Relaxed structures: HfTiVN3

Films of HfTiVN3 with (010) faces were cut to different thicknesses. Each has the bulk's composition, and bare surfaces. Indices refer to the conventional cell of the ordered crystal (Imm2). The in-plane lattice was held at the bulk's, and all atoms relaxed.

The (010) surface of HfTiVN3 (Imm2), 4.4 Å film, spin-polarized, relaxed in PBE (VASP):
12
Lattice="9.1778 0 0 0 3.0601 0 0 0 15.1754" pbc="T T F"
N 2.998 0 6.306
N 6.204 0 6.398
Hf 4.605 1.53 6.439
N 9.161 0 6.652
Ti 1.551 1.53 6.675
V 7.603 1.53 6.76
V 3.014 0 8.415
Ti 6.14 0 8.5
N 4.572 1.53 8.523
Hf 0.016 0 8.737
N 1.615 1.53 8.778
N 7.587 1.53 8.869

The (010) surface of HfTiVN3 (Imm2), 6.5 Å film, spin-polarized, relaxed in PBE (VASP):
18
Lattice="9.1778 0 0 0 3.0601 0 0 0 17.3508" pbc="T T F"
N 3.017 0 6.421
N 6.178 0 6.474
N 9.158 0 6.452
Hf 4.592 1.53 6.602
Ti 1.523 1.53 6.663
V 7.652 1.53 6.752
Hf 0.013 0 8.675
V 2.978 0 8.675
Ti 6.186 0 8.675
N 1.571 1.53 8.675
N 4.585 1.53 8.675
N 7.616 1.53 8.675
V 7.652 1.53 10.599
Ti 1.523 1.53 10.688
Hf 4.592 1.53 10.749
N 3.017 0 10.929
N 6.178 0 10.877
N 9.158 0 10.899

The (010) surface of HfTiVN3 (Imm2), 8.7 Å film, spin-polarized, relaxed in PBE (VASP):
24
Lattice="9.1778 0 0 0 3.0601 0 0 0 19.5262" pbc="T T F"
N 2.999 0 6.394
N 6.193 0 6.423
N 9.166 0 6.531
Hf 4.601 1.53 6.51
Ti 1.499 1.53 6.661
V 7.64 1.53 6.723
V 2.985 0 8.577
Ti 6.206 0 8.593
N 4.597 1.53 8.568
N 1.572 1.53 8.706
Hf 9.17 0 8.762
N 7.616 1.53 8.77
N 3.027 0 10.756
N 6.16 0 10.82
Hf 4.581 1.53 10.764
Ti 1.617 1.53 10.933
V 7.574 1.53 10.949
N 0.008 0 10.958
V 3.051 0 12.803
Ti 6.088 0 12.865
Hf 0.012 0 13.016
N 4.577 1.53 12.995
N 1.604 1.53 13.103
N 7.588 1.53 13.132
